Orthorhombic HfMoNbN3 from first principles

HfMoNbN3 was modelled from HfTiNbN3 (Imm2; itself made from NbN by substitution) by replacing Ti by Mo.

How was it computed?
We optimised the atoms and lattice with plane-wave PBEsol in VASP, keeping the symmetry. For comparison we relaxed it with the machine-learned potential PET-OMat-S.

Computing times, on virtual CPUs of a shared server
Method | k-points | One run
PBEsol (VASP) | 13×13×13 | 2.8 min on 4 CPUs
r2SCAN (VASP) | 13×13×13 | 8 min on 8 CPUs
PET-OMat-S | n/a | under 1 s on 1 CPU
One run is the wall time to compute the 6-atom cell from scratch, at fixed geometry with those k-points, plus any analysis of its bands, orbitals and charges, which differs between methods.

A machine-learned potential finds that this structure, once disturbed, distorts and gains at least 39 meV per atom. The density of states is a broadened average over interpolated bands, and can be 20% or more from the value at the Fermi level itself. A review of the runs doubts the density of states, as the average over energy may be far from the value at the Fermi level itself, and can even change the other way.

What does the calculation predict?
Property | PBEsol | PET-OMat-S
Formation energy (eV/atom) | −1.206 | −1.031
Volume per atom (Å³) | 10.71 | 11.11
Density of states at E_F (states/eV per atom) | 0.33 | n/a

It has no band gap in PBEsol, and the states at the Fermi level are mainly Mo d and Nb d.

What is known of its stability?
At 0 K, PET-OMat-S finds it unstable, with imaginary vibration at the zone centre (down to 138i cm⁻¹).

Where are the atoms?
The crystal is orthorhombic, Imm2 (No. 44), with a = 3.082 Å, b = 4.348 Å, c = 9.587 Å. Its sites are N 2a (0, 0, 0.989), 2a (0, 0, 0.675), 2a (0, 0, 0.328); Mo 2b (0, 1/2, 0.021); Nb 2b (1/2, 0, 0.151); Hf 2b (0, 1/2, 0.336).